Sr5Se3STe (Cm)

Sr5Se3STe was built from Sr5Se4Te (I4/m) by replacing 25% of the Se by S in an ordered pattern.

r2SCAN: meta-GGA DFT (our DFT code), gave the structure
HSE06: hybrid DFT (VASP), at the r2SCAN geometry
PBEsol: plane-wave DFT (our DFT code), relaxed for itself
PET-MAD-S 1.6: machine-learned potential, relaxed for itself

Computing times, on virtual CPUs of a shared AMD EPYC server
Method | k-points | One run
r2SCAN (our DFT code) | 5×5×5 | 3.2 min on 1 CPU
PBEsol (our DFT code) | 5×5×5 | 2.1 min on 1 CPU
HSE06 (VASP) | 3×3×3 | not given
DD-r2SCANH (our DFT code) | 3×3×3 | 95 s on 2 CPUs
PET-MAD-S 1.6 | n/a | under 1 s on 1 CPU
One run is the wall time to compute the 10-atom cell from scratch, at fixed geometry with those k-points, plus any analysis of its bands, orbitals and charges, which differs between methods. One run of DD-r2SCANH (our DFT code) leaves out the run for its permittivity.

Spin-orbit coupling is left out of the properties listed below, though the crystal holds Te. The formation energy's elemental references include the S8 molecule.

The crystal is monoclinic (Cm). Its primitive cell in extended XYZ format, in Å:
10
Lattice="-4.9965 4.997 3.1699 4.9965 -4.997 3.1699 4.9848 4.9853 -3.1699" pbc="T T T"
S 6.973 1.009 0
Se -2.001 3.966 3.17
Se 1.031 3.007 0
Se 3.968 1.973 3.17
Sr 9.927 0.014 0
Sr 3.996 1.879 0
Sr 1.068 3.142 3.17
Sr 1.895 6.034 0
Sr 3.063 -1.113 3.17
Te 0.002 0.018 3.17

At 0 K, r2SCAN finds no imaginary vibration at the zone centre. Its r2SCAN energy of mixing from Sr5Se4Te and Sr5S4Te in the I4/m structure is +3 meV/atom.

Property | r2SCAN | HSE06 | PBEsol | PET-MAD-S 1.6
Band gap (eV) | 2.53 | 2.94 | 1.91 | n/a
Formation energy (eV/atom) | −2.307 | n/a | −2.014 | −2.333
Volume per atom (Å³) | 31.58 | n/a | 30.38 | 31.45
Mean static permittivity | 11.3 | n/a | 12.4 | n/a
Bulk modulus (GPa) | n/a | n/a | n/a | 43
Harmonic-mean hole mass (m_e) | 0.48 | n/a | 0.41 | n/a

In r2SCAN the gap is indirect; the valence edge is mainly Se p and Te p; the conduction edge is mainly Sr d.